Computed properties of CuAgMnSiS4 (I-4)

CuAgMnSiS4 was modelled from Cu2MnSiS4 (I-42m) by replacing 50% of the Cu by Ag in an ordered pattern.

Method
Our DFT code relaxed the cell in HSE06, with our DFT code's soft PAW datasets, plane waves to 420 eV, Gaussian smearing of 0.02 eV, and energies, forces and stresses corrected to twice the k-points along each axis by r2SCAN's change. That geometry also served for LDA+U+SOC (VASP; U = 4 eV on Mn d, U = 4 eV on Cu d). A copy was also relaxed with r2SCAN (our DFT code).

Computing times, on virtual CPUs of a shared AMD EPYC server
Method | k-points | One run
HSE06 (our DFT code) | 4×4×4 | 1.8 min on 2 CPUs
r2SCAN (our DFT code) | 6×6×6 | 1.8 min on 1 CPU
LDA+U+SOC (VASP) | 6×6×6 | not given
SCAN (VASP) | 6×6×6 | not given
DD-r2SCANH (our DFT code) | 4×4×4 | 2 min on 2 CPUs
PBEsol+DMFT (w2dynamics) | 6×6×6 | not given
One run is the wall time to compute the 8-atom cell from scratch, at fixed geometry with those k-points, plus any analysis of its bands, orbitals and charges, which differs between methods. One run of DD-r2SCANH (our DFT code) leaves out the run for its permittivity. Semilocal runs correct the energies, forces and stresses of HSE06 (our DFT code) for a coarse k-mesh, and a single run's time leaves them out. DMFT's k-points and times are for primitive cells, which can have fewer atoms, and one run covers its bands and all the iterations of its loop.

The formation energy's elemental references include antiferromagnetic fcc Mn and the S8 molecule. Bulk CuAgMnSiS4 was computed with parallel spins. At its relaxed geometry under PBEsol, the lower of two antiparallel starts ends within 15 meV per magnetic atom, so the true order is left open.

Properties
Property | HSE06 | r2SCAN | LDA+U+SOC
Band gap (eV) | 2.55 | 1.45 | 1.44
Formation energy (eV/atom) | −0.709 | −0.688 | n/a
Spin moment per atom (μB) | 0.62 | 0.62 | 0.62
Volume per atom (Å³) | 20.22 | 19.79 | n/a

The machine-learned potential SevenNet-0 disagrees on the formation energy, giving −0.463 eV/atom. PBEsol in our DFT code disagrees on the formation energy, giving −0.465 eV/atom. Dynamical mean-field theory (PBEsol+DMFT in w2dynamics; U = 6 eV and J = 0.76 eV on Mn d; a static U of 3 eV on S p) describes the paramagnet at 600 K. Such results depend on U and J, and a gap is typically 0.6 eV off. The paramagnet is an insulator, whose gap is set by a wide band with few states. It has a gap of about 2.1 eV and unscreened d moments of up to 4.8 μB.

Stability
At 0 K, PBEsol in our DFT code finds no imaginary vibration at the zone centre. Its HSE06 energy of mixing from Cu2MnSiS4 and Ag2MnSiS4 in the I-42m structure is +7 meV/atom.

Structure
Tetragonal, I-4 (No. 82), with a = 5.461 Å, c = 10.847 Å
Si 2b (0, 0, 1/2)
S 8g (0.259, 0.292, 0.1152)
Mn 2a (0, 0, 0)
Ag 2d (1/2, 0, 1/4)
Cu 2c (0, 1/2, 1/4)